Relaxed structures: MgCd2Zn3S6

In MgCd2Zn3S6, one S atom in 24 (site 3 of 6) was replaced by Cl, As or Se. All runs used one cell of 48 atoms, in which the atoms and the lattice relaxed.

Cl substituting for S (site 3 of 6) in MgCd2Zn3S6 (P3m1), 1 in 24, spin-polarized, relaxed in r2SCAN:
{"group": "P3m1", "cell": {"a": 7.875, "c": 19.758}, "sites": [["Cd", "1b", "1/3", "2/3", 0.3232], ["Cd", "1c", "2/3", "1/3", 0.5058], ["Cd", "3d", 0.1744, 0.3487, 0.5041], ["Cd", "3d", 0.3349, 0.1674, 0.3238], ["Cl", "1a", 0, 0, 0.569], ["Mg", "1a", 0, 0, 0.1527], ["Mg", "3d", 0.5, 0.0001, 0.1524], ["S", "1a", 0, 0, 0.0281], ["S", "1b", "1/3", "2/3", 0.1945], ["S", "1b", "1/3", "2/3", 0.7181], ["S", "1c", "2/3", "1/3", 0.3786], ["S", "1c", "2/3", "1/3", 0.8733], ["S", "3d", 0, 0.5, 0.0279], ["S", "3d", 0.1662, 0.3324, 0.3776], ["S", "3d", 0.1666, 0.3333, 0.8728], ["S", "3d", 0.3336, 0.1668, 0.1952], ["S", "3d", 0.3357, 0.1678, 0.7184], ["S", "3d", 0.501, 0.002, 0.5627], ["Zn", "1a", 0, 0, 0.694], ["Zn", "1b", "1/3", "2/3", 0.8369], ["Zn", "1c", "2/3", "1/3", 0.9918], ["Zn", "3d", 0.0028, 0.5014, 0.6807], ["Zn", "3d", 0.1666, 0.3332, 0.9914], ["Zn", "3d", 0.3345, 0.1673, 0.8375]]}

Cl substituting for S (site 3 of 6) in MgCd2Zn3S6 (P3m1), 1 in 24, spin-polarized, relaxed in PBEsol:
{"group": "P3m1", "cell": {"a": 7.831, "c": 19.605}, "sites": [["Cd", "1b", "1/3", "2/3", 0.3246], ["Cd", "1c", "2/3", "1/3", 0.5055], ["Cd", "3d", 0.1754, 0.3507, 0.5043], ["Cd", "3d", 0.3349, 0.1674, 0.3246], ["Cl", "1a", 0, 0, 0.567], ["Mg", "1a", 0, 0, 0.153], ["Mg", "3d", 0.0001, 0.5001, 0.1527], ["S", "1a", 0, 0, 0.0276], ["S", "1b", "1/3", "2/3", 0.1963], ["S", "1b", "1/3", "2/3", 0.7176], ["S", "1c", "2/3", "1/3", 0.3787], ["S", "1c", "2/3", "1/3", 0.8728], ["S", "3d", 0.0001, 0.5, 0.0274], ["S", "3d", 0.166, 0.3319, 0.3781], ["S", "3d", 0.1666, 0.3333, 0.8724], ["S", "3d", 0.3335, 0.1668, 0.1965], ["S", "3d", 0.3356, 0.1678, 0.7178], ["S", "3d", 0.5014, 0.0028, 0.5623], ["Zn", "1a", 0, 0, 0.6927], ["Zn", "1b", "1/3", "2/3", 0.8368], ["Zn", "1c", "2/3", "1/3", 0.9916], ["Zn", "3d", 0.0027, 0.5014, 0.6807], ["Zn", "3d", 0.1666, 0.3332, 0.9913], ["Zn", "3d", 0.3342, 0.1671, 0.8372]]}

As substituting for S (site 3 of 6) in MgCd2Zn3S6 (P3m1), 1 in 24, spin-polarized, relaxed in r2SCAN:
{"group": "P3m1", "cell": {"a": 7.878, "c": 19.668}, "sites": [["As", "1a", 0, 0, 0.563], ["Cd", "1b", "1/3", "2/3", 0.3212], ["Cd", "1c", "2/3", "1/3", 0.5104], ["Cd", "3d", 0.1675, 0.335, 0.5044], ["Cd", "3d", 0.3356, 0.1678, 0.3262], ["Mg", "1a", 0, 0, 0.1543], ["Mg", "3d", 0.5009, 0.0018, 0.1532], ["S", "1a", 0, 0, 0.0294], ["S", "1b", "1/3", "2/3", 0.1938], ["S", "1b", "1/3", "2/3", 0.717], ["S", "1c", "2/3", "1/3", 0.3813], ["S", "1c", "2/3", "1/3", 0.874], ["S", "3d", 0.0028, 0.5014, 0.561], ["S", "3d", 0.1667, 0.3334, 0.8729], ["S", "3d", 0.1686, 0.3373, 0.3765], ["S", "3d", 0.3338, 0.1669, 0.1974], ["S", "3d", 0.3363, 0.1681, 0.7185], ["S", "3d", 0.5001, 0.0001, 0.0288], ["Zn", "1a", 0, 0, 0.6842], ["Zn", "1b", "1/3", "2/3", 0.836], ["Zn", "1c", "2/3", "1/3", 0.992], ["Zn", "3d", 0.0001, 0.5001, 0.6804], ["Zn", "3d", 0.1666, 0.3332, 0.9915], ["Zn", "3d", 0.3349, 0.1674, 0.8369]]}

As substituting for S (site 3 of 6) in MgCd2Zn3S6 (P3m1), 1 in 24, spin-polarized, relaxed in PBEsol:
{"group": "P3m1", "cell": {"a": 7.828, "c": 19.533}, "sites": [["As", "1a", 0, 0, 0.5628], ["Cd", "1b", "1/3", "2/3", 0.3215], ["Cd", "1c", "2/3", "1/3", 0.5106], ["Cd", "3d", 0.1674, 0.3348, 0.5044], ["Cd", "3d", 0.3356, 0.1678, 0.3271], ["Mg", "1a", 0, 0, 0.1545], ["Mg", "3d", 0.5011, 0.0022, 0.1534], ["S", "1a", 0, 0, 0.0289], ["S", "1b", "1/3", "2/3", 0.1946], ["S", "1b", "1/3", "2/3", 0.7165], ["S", "1c", "2/3", "1/3", 0.3817], ["S", "1c", "2/3", "1/3", 0.8736], ["S", "3d", 0.003, 0.5015, 0.5606], ["S", "3d", 0.1667, 0.3334, 0.8725], ["S", "3d", 0.1688, 0.3377, 0.3769], ["S", "3d", 0.3338, 0.1669, 0.1987], ["S", "3d", 0.3363, 0.1682, 0.718], ["S", "3d", 0.5, 0.0001, 0.0283], ["Zn", "1a", 0, 0, 0.6843], ["Zn", "1b", "1/3", "2/3", 0.8358], ["Zn", "1c", "2/3", "1/3", 0.9918], ["Zn", "3d", 0.0002, 0.5001, 0.6801], ["Zn", "3d", 0.1666, 0.3331, 0.9913], ["Zn", "3d", 0.3349, 0.1675, 0.8367]]}

Se substituting for S (site 3 of 6) in MgCd2Zn3S6 (P3m1), 1 in 24, relaxed in r2SCAN:
{"group": "P3m1", "cell": {"a": 7.901, "c": 19.583}, "sites": [["Cd", "1b", "1/3", "2/3", 0.3235], ["Cd", "1c", "2/3", "1/3", 0.5095], ["Cd", "3d", 0.1712, 0.3424, 0.506], ["Cd", "3d", 0.3348, 0.1674, 0.3265], ["Mg", "1a", 0, 0, 0.1544], ["Mg", "3d", 0.5005, 0.0011, 0.1537], ["S", "1a", 0, 0, 0.0291], ["S", "1b", "1/3", "2/3", 0.1951], ["S", "1b", "1/3", "2/3", 0.7167], ["S", "1c", "2/3", "1/3", 0.3802], ["S", "1c", "2/3", "1/3", 0.873], ["S", "3d", 0.0001, 0.5, 0.5611], ["S", "3d", 0.1667, 0.3333, 0.8725], ["S", "3d", 0.1677, 0.3355, 0.3775], ["S", "3d", 0.3336, 0.1668, 0.1972], ["S", "3d", 0.335, 0.1675, 0.7173], ["S", "3d", 0.5001, 0.0001, 0.0287], ["Se", "1a", 0, 0, 0.5604], ["Zn", "1a", 0, 0, 0.6844], ["Zn", "1b", "1/3", "2/3", 0.836], ["Zn", "1c", "2/3", "1/3", 0.9918], ["Zn", "3d", 0.0008, 0.5004, 0.68], ["Zn", "3d", 0.1666, 0.3332, 0.9916], ["Zn", "3d", 0.3342, 0.1671, 0.8364]]}

Se substituting for S (site 3 of 6) in MgCd2Zn3S6 (P3m1), 1 in 24, relaxed in PBEsol:
{"group": "P3m1", "cell": {"a": 7.852, "c": 19.445}, "sites": [["Cd", "1b", "1/3", "2/3", 0.3241], ["Cd", "1c", "2/3", "1/3", 0.5093], ["Cd", "3d", 0.1714, 0.3427, 0.506], ["Cd", "3d", 0.3347, 0.1673, 0.3273], ["Mg", "1a", 0, 0, 0.1546], ["Mg", "3d", 0.5006, 0.0013, 0.154], ["S", "1a", 0, 0, 0.0285], ["S", "1b", "1/3", "2/3", 0.196], ["S", "1b", "1/3", "2/3", 0.7162], ["S", "1c", "2/3", "1/3", 0.3805], ["S", "1c", "2/3", "1/3", 0.8726], ["S", "3d", 0.1667, 0.3333, 0.8721], ["S", "3d", 0.1678, 0.3356, 0.3778], ["S", "3d", 0.3336, 0.1668, 0.1984], ["S", "3d", 0.3351, 0.1675, 0.7169], ["S", "3d", 0.5, 0.0001, 0.5607], ["S", "3d", 0.5, 0.0001, 0.0281], ["Se", "1a", 0, 0, 0.5601], ["Zn", "1a", 0, 0, 0.6843], ["Zn", "1b", "1/3", "2/3", 0.8358], ["Zn", "1c", "2/3", "1/3", 0.9916], ["Zn", "3d", 0.0008, 0.5004, 0.6798], ["Zn", "3d", 0.1666, 0.3332, 0.9914], ["Zn", "3d", 0.3342, 0.1671, 0.8363]]}
